Computed properties of ZrPdHg2 (P4/mmm)

ZrPdHg2 was derived from ZrHg (P4/mmm) by replacing 50% of the Zr by Pd in an ordered pattern.

The geometry is from r2SCAN (VASP, 450 eV cutoff) under symmetry constraints. Single-point runs followed with the hybrid HSE06 (VASP) and RPA@r2SCAN (VASP). Values from PBEsol (VASP) follow a separate relaxation.

Computing times, on virtual CPUs of a shared Intel Xeon server
Method | k-points | One run
r2SCAN (VASP) | 9×9×8 | not given
r2SCAN (GPAW) | 9×9×8 | 2.1 min on 6 CPUs
PBEsol (VASP) | 9×9×8 | not given
r2SCAN+SOC (VASP) | 9×9×8 | not given
TPSS (VASP) | 9×9×8 | not given
MS-PBEl (VASP) | 9×9×8 | not given
HSE06 (VASP) | 8×8×8 | not given
RPA@r2SCAN (VASP) | n/a | not given
PBEsol+DMFT (w2dynamics) | 12×12×10 | not given
One run is the wall time to compute the 4-atom cell from scratch, at fixed geometry with those k-points, plus any analysis of its bands, orbitals and charges, which differs between methods. HSE06 (VASP) takes its exact exchange from every second k-point along each axis. The RPA's time for a cell covers about twenty starts of its program, on the primitive cell and several k-meshes, which count as one run. DMFT's k-points and times are for primitive cells, which can have fewer atoms, and one run covers its bands and all the iterations of its loop.

The RPA's numerical error is about 5 meV per atom in a crystal with a clear gap and 15 in one without, or at times three times that, so it doesn't resolve smaller differences. The Fermi velocity is from interpolated bands, which at times puts it 10 to 20% too low. HSE06 tends to make a metal's bands too wide and its moments too large, so a GGA is often nearer to measurement. The density of states is a broadened average over interpolated bands, and can be 20% or more from the value at the Fermi level itself.

Method | Formation energy (eV/atom) | Volume per atom (Å³) | Density of states at E_F (states/eV per atom) | Mean Fermi velocity (10⁵ m/s)
r2SCAN | −0.159 | 19.86 | 0.87 | 4.1
HSE06 | n/a | n/a | 0.59 | 6.1
PBEsol | −0.217 | 19.28 | 0.92 | 3.9
RPA@r2SCAN | −0.197 | n/a | n/a | n/a

It has no band gap in r2SCAN. It has none in HSE06 either. With 12×12×11 k-points in place of 9×9×8, r2SCAN gives a mean Fermi velocity of 4.6 × 10⁵ m/s. Local-orbital AM05 in the program SIESTA disagrees on the formation energy, giving −0.407 eV/atom. Dynamical mean-field theory (PBEsol+DMFT in w2dynamics; U = 5.1 eV and J = 0.7 eV on Pd d) describes the paramagnet at 600 K. Such results depend on U and J. The paramagnet is a Fermi liquid. It has a mass enhancement of 1.0 and no large unscreened d moment.

At 0 K, the machine-learned potential PET-OMat-S finds a vibration that is very soft or unstable.

data_ZrPdHg2
_symmetry_space_group_name_H-M 'P4/mmm'
_symmetry_Int_Tables_number 123
_cell_length_a 4.154
_cell_length_b 4.154
_cell_length_c 4.605
_cell_angle_alpha 90
_cell_angle_beta 90
_cell_angle_gamma 90
loop_
_atom_site_label
_atom_site_fract_x
_atom_site_fract_y
_atom_site_fract_z
Pd1 0 0 0
Zr1 0.5 0.5 0
Hg1 0 0.5 0.5